Relaxed structures: PtCuAl

Films of PtCuAl with (110) faces were cut to different thicknesses. Each has the bulk's composition, and bare surfaces. The in-plane lattice was held at the bulk's, and all atoms relaxed.

PtCuAl (F-43m), relaxed in r2SCAN:
{"group": "F-43m", "cell": {"a": 5.813}, "sites": [["Al", "4d", 0.25, 0.25, 0.75], ["Cu", "4c", 0.25, 0.25, 0.25], ["Pt", "4a", 0, 0, 0]]}

PtCuAl (F-43m), relaxed in PBEsol:
{"group": "F-43m", "cell": {"a": 5.796}, "sites": [["Al", "4d", 0.25, 0.25, 0.75], ["Cu", "4c", 0.25, 0.25, 0.25], ["Pt", "4a", 0, 0, 0]]}

PtCuAl (F-43m), relaxed in r2SCAN+SOC:
{"group": "F-43m", "cell": {"a": 5.808}, "sites": [["Al", "4d", 0.25, 0.25, 0.75], ["Cu", "4c", 0.25, 0.25, 0.25], ["Pt", "4a", 0, 0, 0]]}

The (110) surface of PtCuAl (F-43m), 4.1 Å film, relaxed in r2SCAN:
6
Lattice="5.8133 0 0 0 4.1106 0 0 0 15.0491" pbc="T T F"
Pt 2.815 2.055 6.431
Cu 4.281 0 6.542
Al 1.624 0 6.941
Al 4.531 2.055 8.108
Cu 1.374 2.055 8.507
Pt 5.722 0 8.618

The (110) surface of PtCuAl (F-43m), 4.1 Å film, relaxed in PBEsol:
6
Lattice="5.7957 0 0 0 4.0982 0 0 0 15.0491" pbc="T T F"
Pt 2.816 2.049 6.409
Cu 4.275 0 6.575
Al 1.602 0 6.921
Al 4.5 2.049 8.128
Cu 1.377 2.049 8.474
Pt 5.714 0 8.641

The (110) surface of PtCuAl (F-43m), 4.1 Å film, relaxed in r2SCAN+SOC:
6
Lattice="5.8077 0 0 0 4.1066 0 0 0 15.0491" pbc="T T F"
Pt 2.815 2.053 6.438
Cu 4.276 0 6.545
Al 1.621 0 6.93
Al 4.524 2.053 8.119
Cu 1.372 2.053 8.504
Pt 5.719 0 8.611

The (110) surface of PtCuAl (F-43m), 6.1 Å film, relaxed in r2SCAN:
9
Lattice="5.8133 0 0 0 4.1106 0 0 0 17.0982" pbc="T T F"
Cu 4.353 0 6.486
Pt 2.917 2.055 6.491
Al 1.607 0 6.812
Pt 5.68 0 8.549
Cu 1.384 2.055 8.549
Al 4.249 2.055 8.549
Al 1.607 0 10.286
Cu 4.353 0 10.612
Pt 2.917 2.055 10.607

The (110) surface of PtCuAl (F-43m), 6.1 Å film, relaxed in PBEsol:
9
Lattice="5.7957 0 0 0 4.0982 0 0 0 17.0982" pbc="T T F"
Cu 4.337 0 6.492
Pt 2.91 2.049 6.485
Al 1.605 0 6.822
Pt 5.658 0 8.549
Cu 1.389 2.049 8.549
Al 4.227 2.049 8.549
Al 1.605 0 10.276
Cu 4.337 0 10.606
Pt 2.91 2.049 10.613

The (110) surface of PtCuAl (F-43m), 6.1 Å film, relaxed in r2SCAN+SOC:
9
Lattice="5.8077 0 0 0 4.1066 0 0 0 17.0982" pbc="T T F"
Cu 4.341 0 6.495
Pt 2.914 2.053 6.49
Al 1.61 0 6.817
Pt 5.677 0 8.549
Cu 1.384 2.053 8.549
Al 4.249 2.053 8.549
Al 1.61 0 10.281
Cu 4.341 0 10.603
Pt 2.914 2.053 10.608

The (110) surface of PtCuAl (F-43m), 8.2 Å film, relaxed in r2SCAN:
12
Lattice="5.8133 0 0 0 4.1106 0 0 0 19.1473" pbc="T T F"
Cu 4.371 0 6.487
Pt 2.944 2.055 6.485
Al 1.684 0 6.869
Cu 1.378 2.055 8.514
Al 4.263 2.055 8.547
Pt 5.705 0 8.552
Al 1.357 0 10.6
Cu 4.285 0 10.634
Pt 2.799 2.055 10.595
Al 4.591 2.055 12.278
Pt 0.037 0 12.662
Cu 1.465 2.055 12.66

The (110) surface of PtCuAl (F-43m), 8.2 Å film, relaxed in PBEsol:
12
Lattice="5.7957 0 0 0 4.0982 0 0 0 19.1473" pbc="T T F"
Cu 4.357 0 6.511
Pt 2.936 2.049 6.472
Al 1.675 0 6.88
Cu 1.377 2.049 8.501
Al 4.25 2.049 8.535
Pt 5.689 0 8.57
Al 1.353 0 10.612
Cu 4.275 0 10.646
Pt 2.791 2.049 10.577
Al 4.573 2.049 12.267
Cu 1.459 2.049 12.636
Pt 0.038 0 12.675

The (110) surface of PtCuAl (F-43m), 8.2 Å film, relaxed in r2SCAN+SOC:
12
Lattice="5.8077 0 0 0 4.1066 0 0 0 19.1473" pbc="T T F"
Cu 4.364 0 6.492
Pt 2.942 2.053 6.486
Al 1.678 0 6.866
Cu 1.38 2.053 8.515
Pt 5.702 0 8.55
Al 4.26 2.053 8.552
Al 1.357 0 10.596
Cu 4.284 0 10.633
Pt 2.798 2.053 10.597
Al 4.582 2.053 12.281
Pt 0.039 0 12.661
Cu 1.46 2.053 12.655

The (110) surface of PtCuAl (F-43m), 10.2 Å film, relaxed in r2SCAN:
15
Lattice="5.8133 0 0 0 4.1106 0 0 0 21.1964" pbc="T T F"
Pt 2.944 2.055 6.447
Cu 4.368 0 6.511
Al 1.686 0 6.861
Cu 1.415 2.055 8.517
Al 4.285 2.055 8.513
Pt 5.736 0 8.557
Al 1.388 0 10.598
Cu 4.307 0 10.598
Pt 2.85 2.055 10.598
Pt 5.736 0 12.64
Cu 1.415 2.055 12.679
Al 4.285 2.055 12.683
Al 1.686 0 14.336
Cu 4.368 0 14.685
Pt 2.944 2.055 14.749

The (110) surface of PtCuAl (F-43m), 10.2 Å film, relaxed in PBEsol:
15
Lattice="5.7957 0 0 0 4.0982 0 0 0 21.1964" pbc="T T F"
Pt 2.939 2.049 6.445
Cu 4.353 0 6.532
Al 1.68 0 6.871
Cu 1.417 2.049 8.516
Al 4.268 2.049 8.518
Pt 5.718 0 8.569
Al 1.388 0 10.598
Cu 4.287 0 10.598
Pt 2.84 2.049 10.598
Pt 5.718 0 12.627
Cu 1.417 2.049 12.68
Al 4.268 2.049 12.679
Al 1.68 0 14.325
Cu 4.353 0 14.665
Pt 2.939 2.049 14.751

The (110) surface of PtCuAl (F-43m), 10.2 Å film, relaxed in r2SCAN+SOC:
15
Lattice="5.8077 0 0 0 4.1066 0 0 0 21.1964" pbc="T T F"
Cu 4.363 0 6.515
Pt 2.943 2.053 6.452
Al 1.684 0 6.86
Cu 1.414 2.053 8.519
Al 4.282 2.053 8.52
Pt 5.731 0 8.556
Al 1.385 0 10.598
Cu 4.302 0 10.598
Pt 2.847 2.053 10.598
Pt 5.731 0 12.641
Cu 1.414 2.053 12.677
Al 4.282 2.053 12.677
Al 1.684 0 14.336
Cu 4.363 0 14.681
Pt 2.943 2.053 14.744
